Relaxed structures: ZrN

One point defect at a time was put into ZrN: N vacancy; Zr vacancy. The perfect cell has 32 atoms. Its lattice was held, and the atoms relaxed.

A neutral N vacancy in ZrN (Fm-3m), 32-atom cell, relaxed in PBE (GPAW):
{"group": "Im-3m", "cell": {"a": 9.168}, "sites": [["N", "6b", 0, 0, 0.5], ["N", "24h", 0, 0.2506, 0.2506], ["Zr", "8c", 0.25, 0.25, 0.25], ["Zr", "12d", 0, 0.25, 0.5], ["Zr", "12e", 0, 0, 0.2551]]}

A neutral Zr vacancy in ZrN (Fm-3m), 32-atom cell, relaxed in PBE (GPAW):
{"group": "Im-3m", "cell": {"a": 9.168}, "sites": [["N", "8c", 0.25, 0.25, 0.25], ["N", "12d", 0, 0.25, 0.5], ["N", "12e", 0, 0, 0.2571], ["Zr", "6b", 0, 0, 0.5], ["Zr", "24h", 0, 0.246, 0.246]]}
